Pb3Zr2SnO9 (Cm)

Pb3Zr2SnO9 was modelled from Pb3Ti2SnO9 (Cm; itself made from PbTiO3 by substitution) by replacing Ti by Zr.

r2SCAN: meta-GGA DFT (VASP), gave the structure
PBEsol: plane-wave DFT (VASP), relaxed for itself

Computing times, on virtual CPUs of a shared server
Method | k-points | One run
r2SCAN (VASP) | 6×6×5 | 4.2 min on 8 CPUs
PBEsol (VASP) | 6×6×5 | 3.3 min on 4 CPUs
SCAN (VASP) | 6×6×5 | 7.3 min on 6 CPUs
One run is the wall time to compute the 15-atom cell from scratch, at fixed geometry with those k-points, plus any analysis of its bands, orbitals and charges, which differs between methods.

Spin-orbit coupling is left out of the properties listed below, though the crystal holds Pb.

The crystal is monoclinic, Cm (No. 8), with a = 10.272 Å, b = 5.860 Å, c = 7.196 Å, β = 90.6°. Its sites are O 4b (0.2471, 0.237, 0.020), 2a (0.5036, 0, 0.031), 4b (0.4131, 0.262, 0.681), 2a (0.1670, 0, 0.698), 4b (0.0817, 0.263, 0.346), 2a (0.8319, 0, 0.364); Zr 2a (0.3525, 0, 0.843), 2a (0.0185, 0, 0.508); Sn 2a (0.6812, 0, 0.179); Pb 2a (0.0535, 0, 0.997), 2a (0.7187, 0, 0.659), 2a (0.3794, 0, 0.319). Zr has 6 O at 2.03 to 2.18 Å; Sn has 6 O at 2.03 to 2.11 Å; Pb has 3 O at 2.43 to 2.51 Å.

Property | r2SCAN | PBEsol
Band gap (eV) | 3.50 | 2.96
Formation energy (eV/atom) | −2.390 | −2.225
Volume per atom (Å³) | 14.44 | 14.28
Harmonic-mean electron mass (m_e) | 0.376 | n/a

In r2SCAN the gap is nearly direct; the valence edge is mainly O p and Pb s; the conduction edge is mainly Pb p. The machine-learned potential SevenNet-l3i5 has no result, as it relaxes the parent to another structure.